Relaxed structures: Co5Ge

In Co5Ge, a fraction x of the Ge atoms was replaced by Si. Every composition used one cell of 12 atoms with 2 of these sites, and the atoms and the lattice relaxed.

Co5Ge (P2/m), spin-polarized, relaxed in r2SCAN:
{"group": "P2/m", "cell": {"a": 3.594, "b": 3.607, "c": 5.534, "beta": 108.89}, "sites": [["Co", "1a", 0, 0, 0], ["Co", "2m", 0.3288, 0, 0.6579], ["Co", "2n", 0.1718, 0.5, 0.3434], ["Ge", "1e", 0.5, 0.5, 0]]}

Co5Ge (started in P2/m), spin-polarized, relaxed in PBEsol (doubtful: it relaxed to a cell whose proportions differ from the given one's by over 8%):
{"group": "Cmmm", "cell": {"a": 3.51, "b": 10.534, "c": 3.479}, "sites": [["Co", "2a", 0, 0, 0], ["Co", "4i", 0, 0.3288, 0], ["Co", "4j", 0, 0.1726, 0.5], ["Ge", "2c", 0, 0.5, 0.5]]}

Co5Ge (P2/m), spin-polarized, relaxed in r2SCAN+rVV10:
{"group": "P2/m", "cell": {"a": 3.579, "b": 3.591, "c": 5.517, "beta": 108.88}, "sites": [["Co", "1a", 0, 0, 0], ["Co", "2m", 0.3287, 0, 0.6577], ["Co", "2n", 0.1719, 0.5, 0.3437], ["Ge", "1e", 0.5, 0.5, 0]]}

Co5Ge (P2/m), spin-polarized, relaxed in HSE06:
{"group": "P2/m", "cell": {"a": 3.706, "b": 3.7, "c": 5.512, "beta": 109.63}, "sites": [["Co", "1a", 0, 0, 0], ["Co", "2m", 0.3337, 0, 0.6673], ["Co", "2n", 0.1651, 0.5, 0.3302], ["Ge", "1e", 0.5, 0.5, 0]]}

Co10SiGe (C2/m), spin-polarized, relaxed in PBEsol (doubtful: it relaxed to a cell whose proportions differ from the given one's by over 8%):
{"group": "C2/m", "cell": {"a": 6.976, "b": 6.924, "c": 5.508, "beta": 108.44}, "sites": [["Co", "4e", 0.25, 0.25, 0], ["Co", "4i", 0.1623, 0, 0.6587], ["Co", "4i", 0.1662, 0.5, 0.656], ["Co", "8j", 0.0849, 0.2478, 0.3395], ["Ge", "2b", 0, 0.5, 0], ["Si", "2a", 0, 0, 0]]}

Co10SiGe (C2/m), spin-polarized, relaxed in r2SCAN+rVV10:
{"group": "C2/m", "cell": {"a": 7.133, "b": 7.151, "c": 5.46, "beta": 109.1}, "sites": [["Co", "4e", 0.25, 0.25, 0], ["Co", "4i", 0.163, 0, 0.6612], ["Co", "4i", 0.1668, 0.5, 0.6579], ["Co", "8j", 0.0846, 0.2477, 0.3384], ["Ge", "2b", 0, 0.5, 0], ["Si", "2a", 0, 0, 0]]}

Co10SiGe (C2/m), spin-polarized, relaxed in HSE06:
{"group": "C2/m", "cell": {"a": 7.432, "b": 7.38, "c": 5.487, "beta": 110.14}, "sites": [["Co", "4e", 0.25, 0.25, 0], ["Co", "4i", 0.1654, 0.5, 0.6637], ["Co", "4i", 0.1678, 0, 0.675], ["Co", "8j", 0.0844, 0.243, 0.3294], ["Ge", "2b", 0, 0.5, 0], ["Si", "2a", 0, 0, 0]]}

Co5Si (P2/m), spin-polarized, relaxed in r2SCAN:
{"group": "P2/m", "cell": {"a": 3.565, "b": 3.572, "c": 5.418, "beta": 109.18}, "sites": [["Co", "1a", 0, 0, 0], ["Co", "2m", 0.3328, 0, 0.6657], ["Co", "2n", 0.1683, 0.5, 0.3366], ["Si", "1e", 0.5, 0.5, 0]]}

Co5Si (started in P2/m), spin-polarized, relaxed in PBEsol (doubtful: it relaxed to a cell whose proportions differ from the given one's by over 8%):
{"group": "Cmmm", "cell": {"a": 3.465, "b": 10.385, "c": 3.441}, "sites": [["Co", "2a", 0, 0, 0], ["Co", "4i", 0, 0.3316, 0], ["Co", "4j", 0, 0.1701, 0.5], ["Si", "2c", 0, 0.5, 0.5]]}

Co5Si (P2/m), spin-polarized, relaxed in r2SCAN+rVV10:
{"group": "P2/m", "cell": {"a": 3.547, "b": 3.555, "c": 5.408, "beta": 109.13}, "sites": [["Co", "1a", 0, 0, 0], ["Co", "2m", 0.3325, 0, 0.6652], ["Co", "2n", 0.1688, 0.5, 0.3375], ["Si", "1e", 0.5, 0.5, 0]]}
